Relaxed structures: C30H36Br2N2O4

Hydrostatic pressure was applied to C30H36Br2N2O4. The atoms and the lattice relaxed at each pressure.

C30H36Br2N2O4 (P-1), relaxed in r2SCAN+D4 (our DFT code):
{"group": "P-1", "cell": {"a": 4.609, "b": 8.263, "c": 18.165, "alpha": 87.22, "beta": 84.32, "gamma": 88.84}, "sites": [["Br", "2i", 0.3019, 0.1407, 0.1681], ["C", "2i", 0.0404, 0.0669, 0.9755], ["C", "2i", 0.0563, 0.6454, 0.067], ["C", "2i", 0.1173, 0.7865, 0.0154], ["C", "2i", 0.1551, 0.4601, 0.753], ["C", "2i", 0.1691, 0.5897, 0.6228], ["C", "2i", 0.1946, 0.7194, 0.4924], ["C", "2i", 0.2295, 0.8461, 0.3616], ["C", "2i", 0.2499, 0.604, 0.7014], ["C", "2i", 0.2537, 0.4789, 0.8295], ["C", "2i", 0.2692, 0.7333, 0.5716], ["C", "2i", 0.2706, 0.0544, 0.9181], ["C", "2i", 0.308, 0.8591, 0.4404], ["C", "2i", 0.3371, 0.7729, 0.9589], ["C", "2i", 0.3548, 0.2011, 0.8713], ["C", "2i", 0.4101, 0.9047, 0.9097], ["H", "2i", 0.0066, 0.1496, 0.6406], ["H", "2i", 0.0426, 0.2881, 0.508], ["H", "2i", 0.0674, 0.4232, 0.3763], ["H", "2i", 0.0818, 0.5522, 0.2426], ["H", "2i", 0.1475, 0.5838, 0.8549], ["H", "2i", 0.1542, 0.7163, 0.7237], ["H", "2i", 0.1715, 0.8452, 0.5937], ["H", "2i", 0.2234, 0.9737, 0.4625], ["H", "2i", 0.2486, 0.3483, 0.7303], ["H", "2i", 0.2656, 0.4775, 0.6007], ["H", "2i", 0.284, 0.6047, 0.4713], ["H", "2i", 0.3092, 0.732, 0.3385], ["H", "2i", 0.323, 0.9439, 0.3248], ["H", "2i", 0.4547, 0.136, 0.5595], ["H", "2i", 0.4556, 0.6591, 0.9535], ["H", "2i", 0.4866, 0.6173, 0.7001], ["H", "2i", 0.4888, 0.4925, 0.8265], ["H", "2i", 0.4944, 0.2539, 0.4285], ["N", "2i", 0.179, 0.3393, 0.8803], ["O", "2i", 0.2037, 0.5213, 0.0634], ["O", "2i", 0.4295, 0.7942, 0.1732]]}

C30H36Br2N2O4 (P-1), at 0.5 GPa, relaxed in r2SCAN+D3(BJ) (our DFT code) (doubtful: two programs disagree under rVV10):
{"group": "P-1", "cell": {"a": 4.459, "b": 8.228, "c": 17.959, "alpha": 87.61, "beta": 84.84, "gamma": 89.32}, "sites": [["Br", "2i", 0.2989, 0.1474, 0.172], ["C", "2i", 0.0418, 0.0665, 0.9751], ["C", "2i", 0.052, 0.6455, 0.0679], ["C", "2i", 0.1148, 0.7854, 0.0153], ["C", "2i", 0.1613, 0.457, 0.7492], ["C", "2i", 0.1697, 0.5906, 0.6191], ["C", "2i", 0.1903, 0.7263, 0.4888], ["C", "2i", 0.2205, 0.8619, 0.3586], ["C", "2i", 0.2551, 0.6037, 0.6985], ["C", "2i", 0.2631, 0.4764, 0.8267], ["C", "2i", 0.2687, 0.7373, 0.5691], ["C", "2i", 0.2735, 0.0516, 0.9164], ["C", "2i", 0.3048, 0.8698, 0.4384], ["C", "2i", 0.3367, 0.7694, 0.9578], ["C", "2i", 0.3618, 0.1974, 0.8687], ["C", "2i", 0.4123, 0.9005, 0.9076], ["H", "2i", 0.0235, 0.1341, 0.6438], ["H", "2i", 0.0546, 0.2832, 0.5118], ["H", "2i", 0.0742, 0.4247, 0.3804], ["H", "2i", 0.0828, 0.5578, 0.2468], ["H", "2i", 0.1552, 0.582, 0.8521], ["H", "2i", 0.1557, 0.7151, 0.722], ["H", "2i", 0.1669, 0.8475, 0.5931], ["H", "2i", 0.2185, 0.9829, 0.4625], ["H", "2i", 0.2591, 0.346, 0.7257], ["H", "2i", 0.2707, 0.48, 0.5954], ["H", "2i", 0.2831, 0.6131, 0.4659], ["H", "2i", 0.3019, 0.7495, 0.3333], ["H", "2i", 0.3161, 0.9625, 0.3231], ["H", "2i", 0.4501, 0.124, 0.5616], ["H", "2i", 0.4553, 0.6546, 0.9522], ["H", "2i", 0.4873, 0.2478, 0.4307], ["H", "2i", 0.4943, 0.5093, 0.176], ["H", "2i", 0.4993, 0.6193, 0.6975], ["N", "2i", 0.1857, 0.3372, 0.8782], ["O", "2i", 0.2004, 0.52, 0.0641], ["O", "2i", 0.4183, 0.7994, 0.1769]]}

C30H36Br2N2O4 (P-1), at 1 GPa, relaxed in r2SCAN+D3(BJ) (our DFT code) (doubtful: two programs disagree under rVV10):
{"group": "P-1", "cell": {"a": 4.281, "b": 8.229, "c": 18.106, "alpha": 86.74, "beta": 85.79, "gamma": 89.9}, "sites": [["Br", "2i", 0.3114, 0.1455, 0.1753], ["C", "2i", 0.0412, 0.0668, 0.9749], ["C", "2i", 0.0526, 0.6437, 0.0675], ["C", "2i", 0.1128, 0.7843, 0.0146], ["C", "2i", 0.1534, 0.4582, 0.7484], ["C", "2i", 0.1663, 0.59, 0.6182], ["C", "2i", 0.1912, 0.7252, 0.4882], ["C", "2i", 0.2278, 0.8611, 0.358], ["C", "2i", 0.2467, 0.6062, 0.6977], ["C", "2i", 0.2597, 0.4787, 0.8254], ["C", "2i", 0.2657, 0.7384, 0.5684], ["C", "2i", 0.2699, 0.052, 0.915], ["C", "2i", 0.3075, 0.8703, 0.438], ["C", "2i", 0.3312, 0.7684, 0.9558], ["C", "2i", 0.359, 0.1985, 0.8671], ["C", "2i", 0.4065, 0.9006, 0.9057], ["H", "2i", 0.0251, 0.1374, 0.6468], ["H", "2i", 0.0623, 0.2885, 0.5145], ["H", "2i", 0.0859, 0.4304, 0.3833], ["H", "2i", 0.0996, 0.5607, 0.2487], ["H", "2i", 0.1348, 0.7156, 0.7193], ["H", "2i", 0.1455, 0.583, 0.8497], ["H", "2i", 0.1537, 0.8471, 0.5905], ["H", "2i", 0.2123, 0.982, 0.4606], ["H", "2i", 0.259, 0.349, 0.7259], ["H", "2i", 0.279, 0.481, 0.5968], ["H", "2i", 0.2939, 0.6131, 0.4673], ["H", "2i", 0.3168, 0.7496, 0.3343], ["H", "2i", 0.329, 0.9626, 0.323], ["H", "2i", 0.4385, 0.1198, 0.5598], ["H", "2i", 0.4485, 0.653, 0.9497], ["H", "2i", 0.4819, 0.2422, 0.4294], ["H", "2i", 0.4884, 0.5034, 0.1764], ["H", "2i", 0.499, 0.6276, 0.6985], ["N", "2i", 0.1829, 0.3387, 0.8772], ["O", "2i", 0.2023, 0.5179, 0.0634], ["O", "2i", 0.4196, 0.7979, 0.1792]]}

C30H36Br2N2O4 (P-1), at 1 GPa, relaxed in rVV10 (VASP) (doubtful: two programs disagree under rVV10):
{"group": "P-1", "cell": {"a": 4.226, "b": 8.308, "c": 17.935, "alpha": 87.44, "beta": 86.05, "gamma": 89.54}, "sites": [["Br", "2i", 0.3079, 0.156, 0.1795], ["C", "2i", 0.0412, 0.0655, 0.9743], ["C", "2i", 0.0515, 0.6468, 0.0687], ["C", "2i", 0.1123, 0.7845, 0.0149], ["C", "2i", 0.1564, 0.4522, 0.7433], ["C", "2i", 0.1672, 0.5906, 0.6127], ["C", "2i", 0.192, 0.7338, 0.483], ["C", "2i", 0.2205, 0.8804, 0.3539], ["C", "2i", 0.2504, 0.6014, 0.6939], ["C", "2i", 0.2638, 0.4709, 0.8221], ["C", "2i", 0.2698, 0.7405, 0.5649], ["C", "2i", 0.2701, 0.047, 0.913], ["C", "2i", 0.3068, 0.8818, 0.4351], ["C", "2i", 0.3312, 0.7652, 0.9547], ["C", "2i", 0.3605, 0.1906, 0.8641], ["C", "2i", 0.4067, 0.8948, 0.9036], ["H", "2i", 0.038, 0.1173, 0.6506], ["H", "2i", 0.0664, 0.2797, 0.5199], ["H", "2i", 0.0903, 0.4274, 0.3893], ["H", "2i", 0.1015, 0.5661, 0.2544], ["H", "2i", 0.1374, 0.71, 0.7176], ["H", "2i", 0.1488, 0.5758, 0.8472], ["H", "2i", 0.1571, 0.8478, 0.5897], ["H", "2i", 0.2104, 0.9913, 0.4609], ["H", "2i", 0.2651, 0.344, 0.7191], ["H", "2i", 0.2806, 0.4826, 0.5889], ["H", "2i", 0.2986, 0.6242, 0.4591], ["H", "2i", 0.3121, 0.7722, 0.3266], ["H", "2i", 0.3204, 0.9846, 0.3207], ["H", "2i", 0.434, 0.1092, 0.5633], ["H", "2i", 0.4491, 0.6493, 0.9486], ["H", "2i", 0.4726, 0.2426, 0.4323], ["H", "2i", 0.4793, 0.5129, 0.1793], ["H", "2i", 0.4922, 0.3786, 0.305], ["N", "2i", 0.1841, 0.3323, 0.8744], ["O", "2i", 0.2021, 0.5187, 0.0642], ["O", "2i", 0.413, 0.8089, 0.1834]]}

C30H36Br2N2O4 (P-1), at 1.5 GPa, relaxed in r2SCAN+D3(BJ) (our DFT code) (doubtful: two programs disagree under rVV10):
{"group": "P-1", "cell": {"a": 4.033, "b": 8.332, "c": 18.357, "alpha": 94.69, "beta": 92.9, "gamma": 90.11}, "sites": [["Br", "2i", 0.3511, 0.148, 0.819], ["C", "2i", 0.0381, 0.0661, 0.0258], ["C", "2i", 0.0562, 0.6453, 0.932], ["C", "2i", 0.1089, 0.7846, 0.9859], ["C", "2i", 0.1394, 0.455, 0.2546], ["C", "2i", 0.1602, 0.589, 0.3835], ["C", "2i", 0.1966, 0.7245, 0.5124], ["C", "2i", 0.2301, 0.6053, 0.3041], ["C", "2i", 0.2351, 0.8621, 0.6415], ["C", "2i", 0.2459, 0.4743, 0.1777], ["C", "2i", 0.2546, 0.0494, 0.0877], ["C", "2i", 0.2606, 0.7386, 0.4324], ["C", "2i", 0.3093, 0.872, 0.5617], ["C", "2i", 0.3147, 0.767, 0.0468], ["C", "2i", 0.3436, 0.1944, 0.1366], ["C", "2i", 0.3843, 0.8981, 0.0978], ["H", "2i", 0.0317, 0.1403, 0.3509], ["H", "2i", 0.0681, 0.2979, 0.4819], ["H", "2i", 0.0971, 0.7098, 0.2848], ["H", "2i", 0.1036, 0.437, 0.6117], ["H", "2i", 0.1205, 0.5759, 0.1553], ["H", "2i", 0.1267, 0.5689, 0.7461], ["H", "2i", 0.1281, 0.8426, 0.4127], ["H", "2i", 0.1928, 0.9788, 0.5411], ["H", "2i", 0.261, 0.3507, 0.276], ["H", "2i", 0.2929, 0.4844, 0.4023], ["H", "2i", 0.3237, 0.6178, 0.5308], ["H", "2i", 0.3383, 0.753, 0.6624], ["H", "2i", 0.3409, 0.9637, 0.6762], ["H", "2i", 0.4242, 0.1103, 0.443], ["H", "2i", 0.4273, 0.6514, 0.0537], ["H", "2i", 0.4755, 0.2361, 0.5732], ["H", "2i", 0.4881, 0.5045, 0.822], ["H", "2i", 0.494, 0.6331, 0.3004], ["N", "2i", 0.1697, 0.335, 0.1256], ["O", "2i", 0.2044, 0.5191, 0.9373], ["O", "2i", 0.4347, 0.8034, 0.8158]]}

C30H36Br2N2O4 (P-1), at 1.5 GPa, relaxed in rVV10 (VASP) (doubtful: two programs disagree under rVV10):
{"group": "P-1", "cell": {"a": 3.983, "b": 8.399, "c": 18.297, "alpha": 85.72, "beta": 87.09, "gamma": 90.0}, "sites": [["Br", "2i", 0.3481, 0.1553, 0.1843], ["C", "2i", 0.0382, 0.0653, 0.9738], ["C", "2i", 0.0549, 0.6474, 0.069], ["C", "2i", 0.1081, 0.7846, 0.0143], ["C", "2i", 0.1435, 0.4499, 0.7413], ["C", "2i", 0.1584, 0.5884, 0.6122], ["C", "2i", 0.1957, 0.7307, 0.4834], ["C", "2i", 0.2279, 0.6021, 0.6927], ["C", "2i", 0.2315, 0.8791, 0.3554], ["C", "2i", 0.2488, 0.4693, 0.8193], ["C", "2i", 0.2546, 0.046, 0.9107], ["C", "2i", 0.2591, 0.7399, 0.5647], ["C", "2i", 0.3082, 0.8812, 0.4362], ["C", "2i", 0.314, 0.7648, 0.9523], ["C", "2i", 0.3444, 0.1888, 0.8609], ["C", "2i", 0.3843, 0.8941, 0.9005], ["H", "2i", 0.0403, 0.1239, 0.6525], ["H", "2i", 0.0734, 0.292, 0.523], ["H", "2i", 0.087, 0.7043, 0.7133], ["H", "2i", 0.1098, 0.4382, 0.3931], ["H", "2i", 0.1192, 0.5708, 0.8419], ["H", "2i", 0.1223, 0.8421, 0.5861], ["H", "2i", 0.126, 0.5776, 0.2583], ["H", "2i", 0.1892, 0.9856, 0.4593], ["H", "2i", 0.2745, 0.348, 0.7189], ["H", "2i", 0.2963, 0.4853, 0.592], ["H", "2i", 0.328, 0.6262, 0.463], ["H", "2i", 0.3359, 0.9847, 0.3231], ["H", "2i", 0.3414, 0.7743, 0.3309], ["H", "2i", 0.4203, 0.1016, 0.5591], ["H", "2i", 0.4269, 0.6488, 0.9453], ["H", "2i", 0.4726, 0.2348, 0.4291], ["H", "2i", 0.4805, 0.5087, 0.1804], ["H", "2i", 0.4954, 0.6327, 0.6967], ["N", "2i", 0.1709, 0.3307, 0.872], ["O", "2i", 0.2037, 0.5191, 0.0634], ["O", "2i", 0.4301, 0.8114, 0.1881]]}

C30H36Br2N2O4 (P-1), at 1.5 GPa, relaxed in r2SCAN+D4 (our DFT code):
{"group": "P-1", "cell": {"a": 4.053, "b": 8.34, "c": 18.38, "alpha": 94.79, "beta": 92.94, "gamma": 90.03}, "sites": [["Br", "2i", 0.3515, 0.1476, 0.8199], ["C", "2i", 0.0382, 0.0661, 0.0257], ["C", "2i", 0.0558, 0.6457, 0.932], ["C", "2i", 0.1085, 0.7849, 0.9858], ["C", "2i", 0.1398, 0.4547, 0.2543], ["C", "2i", 0.1603, 0.5888, 0.3832], ["C", "2i", 0.1965, 0.7242, 0.5121], ["C", "2i", 0.2297, 0.605, 0.3039], ["C", "2i", 0.235, 0.8621, 0.6411], ["C", "2i", 0.2455, 0.4741, 0.1776], ["C", "2i", 0.2548, 0.0497, 0.0873], ["C", "2i", 0.2603, 0.7383, 0.4322], ["C", "2i", 0.309, 0.8715, 0.5614], ["C", "2i", 0.3142, 0.7674, 0.0464], ["C", "2i", 0.3438, 0.1946, 0.1361], ["C", "2i", 0.3841, 0.8985, 0.0973], ["H", "2i", 0.0304, 0.1402, 0.3514], ["H", "2i", 0.0671, 0.2976, 0.4822], ["H", "2i", 0.0971, 0.7094, 0.2847], ["H", "2i", 0.1022, 0.4371, 0.6121], ["H", "2i", 0.1207, 0.5757, 0.1553], ["H", "2i", 0.125, 0.5691, 0.7465], ["H", "2i", 0.1285, 0.8424, 0.4126], ["H", "2i", 0.1934, 0.9784, 0.5409], ["H", "2i", 0.2613, 0.3505, 0.2756], ["H", "2i", 0.2926, 0.4841, 0.4019], ["H", "2i", 0.3225, 0.6174, 0.5305], ["H", "2i", 0.3381, 0.7533, 0.6622], ["H", "2i", 0.3402, 0.964, 0.6756], ["H", "2i", 0.4257, 0.1114, 0.4432], ["H", "2i", 0.4265, 0.6519, 0.0533], ["H", "2i", 0.477, 0.2367, 0.5732], ["H", "2i", 0.4898, 0.5048, 0.8221], ["H", "2i", 0.4924, 0.6327, 0.3003], ["N", "2i", 0.17, 0.3349, 0.1254], ["O", "2i", 0.2039, 0.5195, 0.9372], ["O", "2i", 0.435, 0.8033, 0.8164]]}
